Relaxed structures: Sb2O5

The crystal structure of Sb2O5 was changed from C2/c to Pbam or Pmmn. The composition was held, and the atoms and the lattice relaxed within each structure's symmetry.

Sb2O5 (C2/c), relaxed in r2SCAN (VASP):
{"group": "C2/c", "cell": {"a": 12.688, "b": 4.802, "c": 5.45, "beta": 103.77}, "sites": [["O", "4e", 0, 0.4212, 0.25], ["O", "8f", 0.1027, 0.0855, 0.9499], ["O", "8f", 0.2028, 0.4207, 0.6236], ["Sb", "8f", 0.1381, 0.2414, 0.2802]]}

Sb2O5 (C2/c), relaxed in PBEsol (Quantum ESPRESSO):
{"group": "C2/c", "cell": {"a": 12.751, "b": 4.837, "c": 5.474, "beta": 103.71}, "sites": [["O", "4e", 0, 0.424, 0.25], ["O", "8f", 0.1008, 0.0896, 0.9462], ["O", "8f", 0.2025, 0.4194, 0.6241], ["Sb", "8f", 0.1378, 0.2394, 0.2803]]}

Sb2O5 (C2/c), relaxed in TM (VASP):
{"group": "C2/c", "cell": {"a": 12.692, "b": 4.809, "c": 5.459, "beta": 103.95}, "sites": [["O", "4e", 0, 0.428, 0.25], ["O", "8f", 0.1005, 0.0902, 0.9435], ["O", "8f", 0.2028, 0.4191, 0.6246], ["Sb", "8f", 0.1377, 0.2406, 0.2787]]}

Sb2O5 (Pbam), unstable to distortion according to a learned potential, relaxed in r2SCAN (VASP):
{"group": "Pbam", "cell": {"a": 6.237, "b": 7.282, "c": 3.749}, "sites": [["O", "2a", 0, 0, 0], ["O", "4g", 0.107, 0.643, 0], ["O", "4h", 0.1937, 0.3443, 0.5], ["Sb", "4g", 0.2255, 0.3833, 0]]}

Sb2O5 (Pbam), unstable to distortion according to a learned potential, relaxed in PBEsol (Quantum ESPRESSO):
{"group": "Pbam", "cell": {"a": 6.305, "b": 7.338, "c": 3.76}, "sites": [["O", "2a", 0, 0, 0], ["O", "4g", 0.1071, 0.6427, 0], ["O", "4h", 0.1887, 0.3383, 0.5], ["Sb", "4g", 0.2261, 0.3839, 0]]}

Sb2O5 (Pbam), unstable to distortion according to a learned potential, relaxed in TM (VASP):
{"group": "Pbam", "cell": {"a": 6.278, "b": 7.282, "c": 3.756}, "sites": [["O", "2a", 0, 0, 0], ["O", "4g", 0.1073, 0.6421, 0], ["O", "4h", 0.1874, 0.3368, 0.5], ["Sb", "4g", 0.225, 0.3823, 0]]}

Sb2O5 (Cmmm), unstable to distortion according to a learned potential, relaxed in r2SCAN (VASP):
{"group": "Cmmm", "cell": {"a": 3.906, "b": 12.805, "c": 3.793}, "sites": [["O", "2a", 0, 0, 0], ["O", "4i", 0, 0.3122, 0], ["O", "4j", 0, 0.1526, 0.5], ["Sb", "4i", 0, 0.1481, 0]]}

Sb2O5 (Cmmm), unstable to distortion according to a learned potential, relaxed in PBEsol (Quantum ESPRESSO):
{"group": "Cmmm", "cell": {"a": 3.947, "b": 12.906, "c": 3.82}, "sites": [["O", "2a", 0, 0, 0], ["O", "4i", 0, 0.312, 0], ["O", "4j", 0, 0.1529, 0.5], ["Sb", "4i", 0, 0.148, 0]]}

Sb2O5 (Cmmm), unstable to distortion according to a learned potential, relaxed in TM (VASP):
{"group": "Cmmm", "cell": {"a": 3.928, "b": 12.846, "c": 3.813}, "sites": [["O", "2a", 0, 0, 0], ["O", "4i", 0, 0.3124, 0], ["O", "4j", 0, 0.1546, 0.5], ["Sb", "4i", 0, 0.1485, 0]]}
